Relaxed structures: Hf4AuZn

Films of Hf4AuZn with (100) faces were cut to different thicknesses. Each has the bulk's composition, and bare surfaces. Indices refer to the conventional cell of the ordered crystal (C2/m). On the tetragonal axes of the simpler crystal in which Zn and Au aren't told apart, (100) is of the type {001}. The in-plane lattice was held at the bulk's, and all atoms relaxed.

The (100) surface of Hf4AuZn (C2/m), 5.7 Å film, relaxed in PBEsol (GPAW):
6
Lattice="3.2194 0 0 0 6.3977 0 0 0 16.6469" pbc="T T F"
Hf 0 0.058 6.615
Hf 0 3.144 6.615
Zn 1.61 1.601 8.323
Au 1.61 4.8 8.323
Hf 0 0.058 10.032
Hf 0 3.144 10.032

The (100) surface of Hf4AuZn (C2/m), 11.4 Å film, relaxed in PBEsol (GPAW):
12
Lattice="3.2194 0 0 0 6.3977 0 0 0 22.3222" pbc="T T F"
Hf 0 0.039 6.595
Hf 0 3.159 6.581
Zn 1.61 1.619 8.283
Au 1.61 4.783 8.374
Hf 0 0.035 10.147
Hf 0 3.173 10.173
Hf 1.61 4.83 12.149
Hf 1.61 1.57 12.175
Au 0 3.22 13.948
Zn 0 6.383 14.039
Hf 1.61 1.566 15.727
Hf 1.61 4.843 15.741

The (100) surface of Hf4AuZn (C2/m), 17.0 Å film, relaxed in PBEsol (GPAW):
18
Lattice="3.2194 0 0 0 6.3977 0 0 0 27.9975" pbc="T T F"
Hf 0 0.035 6.567
Hf 0 3.161 6.575
Zn 1.61 1.594 8.274
Au 1.61 4.8 8.368
Hf 0 0.032 10.147
Hf 0 3.169 10.145
Hf 1.61 1.581 12.176
Hf 1.61 4.819 12.163
Zn 0 0.003 13.999
Au 0 3.202 13.999
Hf 1.61 1.586 15.835
Hf 1.61 4.824 15.822
Hf 0 3.236 17.852
Hf 0 6.373 17.85
Au 1.61 1.605 19.629
Zn 1.61 4.811 19.724
Hf 0 3.244 21.423
Hf 0 6.369 21.431

The (100) surface of Hf4AuZn (C2/m), 22.7 Å film, relaxed in PBEsol (GPAW):
24
Lattice="3.2194 0 0 0 6.3977 0 0 0 33.6728" pbc="T T F"
Hf 0 0.034 6.557
Hf 0 3.168 6.559
Zn 1.61 1.599 8.259
Au 1.61 4.798 8.363
Hf 0 0.035 10.136
Hf 0 3.168 10.137
Hf 1.61 4.821 12.149
Hf 1.61 1.58 12.169
Au 0 3.213 13.992
Zn 0 6.388 13.99
Hf 1.61 1.582 15.812
Hf 1.61 4.823 15.818
Hf 0 3.225 17.861
Hf 0 6.382 17.854
Au 1.61 1.594 19.681
Zn 1.61 4.817 19.683
Hf 0 3.227 21.503
Hf 0 6.384 21.523
Hf 1.61 1.639 23.535
Hf 1.61 4.772 23.537
Au 0 0.009 25.31
Zn 0 3.208 25.414
Hf 1.61 1.639 27.113
Hf 1.61 4.773 27.116
